Relaxed structures: SnPbSTe

Biaxial strain was applied to SnPbSTe in the (010) plane. Positive strain is tensile. Indices refer to the conventional cell of the ordered crystal (Pmn21). The atoms and the rest of the lattice relaxed, so that the only stress is the imposed one.

SnPbSTe (Pmn21), unstable to distortion according to a learned potential, relaxed in rev-vdW-DF2 (VASP):
{"group": "Pmn2_1", "cell": {"a": 4.331, "b": 12.007, "c": 4.545}, "sites": [["Pb", "2a", 0, 0.6162, 0.8009], ["S", "2a", 0, 0.3933, 0.7179], ["Sn", "2a", 0, 0.8714, 0.2571], ["Te", "2a", 0, 0.1181, 0.2242]]}

SnPbSTe (Pmn21), -1% biaxial strain in the (010) plane, relaxed in rev-vdW-DF2 (VASP):
{"group": "Pmn2_1", "cell": {"a": 4.288, "b": 12.034, "c": 4.5}, "sites": [["Pb", "2a", 0, 0.6164, 0.7917], ["S", "2a", 0, 0.3932, 0.7206], ["Sn", "2a", 0, 0.8696, 0.2562], ["Te", "2a", 0, 0.1166, 0.2315]]}

SnPbSTe (Pmn21), -2% biaxial strain in the (010) plane, relaxed in rev-vdW-DF2 (VASP):
{"group": "Pmn2_1", "cell": {"a": 4.244, "b": 12.063, "c": 4.454}, "sites": [["Pb", "2a", 0, 0.6167, 0.7792], ["S", "2a", 0, 0.3934, 0.7208], ["Sn", "2a", 0, 0.8636, 0.2588], ["Te", "2a", 0, 0.1116, 0.2412]]}

SnPbSTe (Pmn21), -3% biaxial strain in the (010) plane, relaxed in rev-vdW-DF2 (VASP):
{"group": "Pmn2_1", "cell": {"a": 4.201, "b": 12.232, "c": 4.409}, "sites": [["Pb", "2a", 0, 0.6163, 0.77], ["S", "2a", 0, 0.3955, 0.7262], ["Sn", "2a", 0, 0.852, 0.2596], ["Te", "2a", 0, 0.0976, 0.2442]]}

SnPbSTe (Pmn21), -3% biaxial strain in the (010) plane, other dimensions held, relaxed in rev-vdW-DF2 (VASP):
{"group": "Pmn2_1", "cell": {"a": 4.201, "b": 12.004, "c": 4.409}, "sites": [["Pb", "2a", 0, 0.6177, 0.769], ["S", "2a", 0, 0.3929, 0.7257], ["Sn", "2a", 0, 0.8549, 0.2588], ["Te", "2a", 0, 0.1054, 0.2464]]}
